Crystal record: VCr7 (P4/mmm)

VCr7 was built from VW7 (P4/mmm) by replacing W by Cr.

How was it computed?
Our DFT code relaxed the cell in r2SCAN, with our DFT code's soft PAW datasets, plane waves to 500 eV, Gaussian smearing of 0.1 eV. That geometry also served for RPA@r2SCAN (VASP). A copy was also relaxed with the hybrid HSE06 (our DFT code) and PBEsol (our DFT code).

Computing times, on virtual CPUs of a shared AMD EPYC server
Method | k-points | One run
r2SCAN (our DFT code) | 8×8×6 | 40 s on 1 CPU
PBEsol (our DFT code) | 8×8×6 | 23 s on 1 CPU
TPSS (VASP) | 8×8×6 | not given
OFR2 (VASP) | 8×8×6 | not given
HSE06 (our DFT code) | 7×7×5 | 39 s on 4 CPUs
HSE12 (our DFT code) | 7×7×5 | 37 s on 4 CPUs
RPA@r2SCAN (VASP) | n/a | not given
One run is the wall time to compute the 8-atom cell from scratch, at fixed geometry with those k-points, plus any analysis of its bands, orbitals and charges, which differs between methods. The RPA's time for a cell covers about twenty starts of its program, on the primitive cell and several k-meshes, which count as one run.

The properties listed below are for a state with no moment on Cr. The RPA's numerical error is about 5 meV per atom in a crystal with a clear gap and 15 in one without, or at times three times that, so it doesn't resolve smaller differences. Its formation energies count from magnetic elements whose own energies can be 0.1 to 0.2 eV per atom off. HSE06 tends to make a metal's bands too wide and its moments too large, so a GGA is often nearer to measurement. The density of states is a broadened average over interpolated bands, and can be 20% or more from the value at the Fermi level itself. A review of the runs doubts the formation energy from r2SCAN (our DFT code) and HSE06 (our DFT code), as a missing or small moment may come from starting with too little spin, or none.

Where are the atoms?
The crystal is tetragonal (P4/mmm). Its primitive cell in extended XYZ format, in Å:
8
Lattice="4.0221 0 0 0 4.0221 0 0 0 5.6931" pbc="T T T"
V 0 0 0
Cr 0 0 2.847
Cr 2.011 2.011 0
Cr 2.011 2.011 2.847
Cr 0 2.011 1.438
Cr 0 2.011 4.255
Cr 2.011 0 1.438
Cr 2.011 0 4.255

What is known of its stability?
At 0 K, PBEsol finds no imaginary vibration at the zone centre. In r2SCAN it is unstable against its elements.

What does the calculation predict?
Property | r2SCAN | HSE06 | PBEsol | RPA@r2SCAN
Formation energy (eV/atom) | 0.188 | 0.855 | −0.040 | −0.046
Volume per atom (Å³) | 11.51 | 11.30 | 11.32 | n/a
Bulk modulus (GPa) | 269 | 285 | 272 | n/a
Density of states at E_F (states/eV per atom) | 0.51 | 0.46 | 0.56 | n/a
Shear modulus (GPa) | 129 | n/a | 127 | n/a
Debye temperature from elasticity (K) | 611 | n/a | 606 | n/a

It has no band gap in r2SCAN, and the states at the Fermi level are mainly Cr d. It has none in HSE06 or HSE12 either.